TiNi3Au2 (Cmmm)

This crystal was built from TiPd3Au2 (Cmmm) by replacing Pd by Ni.

r2SCAN: meta-GGA DFT (our DFT code), gave the structure
HSE06: hybrid DFT (our DFT code), relaxed for itself
PBEsol: plane-wave DFT (our DFT code), relaxed for itself
PET-OMat-S: machine-learned potential, relaxed for itself

Computing times, on virtual CPUs of a shared AMD EPYC server
Method | k-points | One run
r2SCAN (our DFT code) | 9×9×9 | 74 s on 1 CPU
r2SCAN (VASP) | 9×9×9 | not given
PBEsol (our DFT code) | 9×9×9 | 44 s on 1 CPU
r2SCAN+rVV10 (our DFT code) | 9×9×9 | 40 s on 1 CPU
HSE06 (our DFT code) | 7×7×7 | 52 s on 4 CPUs
HISS (our DFT code) | 7×7×7 | 38 s on 4 CPUs
PET-OMat-S | n/a | under 1 s on 1 CPU
One run is the wall time to compute the 6-atom cell from scratch, at fixed geometry with those k-points, plus any analysis of its bands, orbitals and charges, which differs between methods.

The properties listed below are for a state with no moment on Ni. HSE06 tends to make a metal's bands too wide and its moments too large, so a GGA is often nearer to measurement. The density of states is a broadened average over interpolated bands, and can be 20% or more from the value at the Fermi level itself.

The crystal is orthorhombic (Cmmm). Its primitive cell in fractional coordinates:
a, b, c = 6.163, 6.163, 3.577 Å; α, β, γ = 90°, 90°, 143.49°
Ti 0 0 0
Ni 0.5 0.5 0.5
Ni 0.8431 0.1569 0.5
Ni 0.1569 0.8431 0.5
Au 0.6626 0.3374 0
Au 0.3374 0.6626 0

At 0 K, PBEsol finds no imaginary vibration at the zone centre.

Property | r2SCAN | HSE06 | PBEsol | PET-OMat-S
Formation energy (eV/atom) | −0.234 | −0.193 | −0.282 | −0.271
Volume per atom (Å³) | 13.47 | 13.47 | 13.24 | 13.74
Bulk modulus (GPa) | n/a | n/a | 199 | 170
Density of states at E_F (states/eV per atom) | 0.52 | 0.34 | 0.56 | n/a
Shear modulus (GPa) | n/a | n/a | 80 | 68
Debye temperature from elasticity (K) | n/a | n/a | 350 | 326
Highest phonon at Γ (cm⁻¹) | n/a | n/a | 271 | 257

It has no band gap in r2SCAN. It has none in HSE06 or HISS either. The force field EAM has no result, as it relaxes the crystal to another structure.